Hexagonal Zr5TiO6 from first principles

Zr5TiO6 was built from TiO (P-62m) by replacing 83.3% of the Ti by Zr in an ordered pattern.

How was it computed?
VASP relaxed the cell in PBE, with PBE PAW potentials (O, Ti_sv, Zr_sv), a 520 eV cutoff, Gaussian smearing of 0.1 eV. A copy was also relaxed with the machine-learned potential MACE-MPA-0.

Computing times, on virtual CPUs of a shared server
Method | k-points | One run
PBE (VASP) | 7×7×5 | 3.3 min on 2 CPUs
MACE-MPA-0 | n/a | under 1 s on 1 CPU
One run is the wall time to compute the 12-atom cell from scratch, at fixed geometry with those k-points, plus any analysis of its bands, orbitals and charges, which differs between methods.

The density of states is a broadened average over interpolated bands, and can be 20% or more from the value at the Fermi level itself.

What does the calculation predict?
Formation energy (eV/atom): PBE gives −2.640, MACE-MPA-0 gives −2.480
Volume per atom (Å³): PBE gives 12.61, MACE-MPA-0 gives 12.62
Density of states within 0.4 eV of E_F (states/eV per atom): PBE gives 0.13

It has no band gap in PBE, and the states at the Fermi level are mainly Zr d and Ti d.

What is known of its stability?
At 0 K, MACE-MPA-0 finds almost no stiffness against one strain. Its PBE energy of mixing from TiO and ZrO in the P-62m structure is +19 meV/atom.

Where are the atoms?
The crystal is hexagonal (P-6). Its primitive cell in extended XYZ format, in Å:
12
Lattice="5.2687 0 0 -2.6343 4.5628 0 0 0 6.2949" pbc="T T T"
O 1.548 2.717 6.258
O 1.548 2.717 3.184
O -0.493 4.545 6.258
O -0.493 4.545 3.184
O -1.056 1.864 6.258
O -1.056 1.864 3.184
Zr 2.634 1.521 1.574
Zr 2.634 1.521 4.721
Zr 0 3.042 1.574
Zr 0 0 6.29
Zr 0 0 3.153
Ti 0 3.042 4.721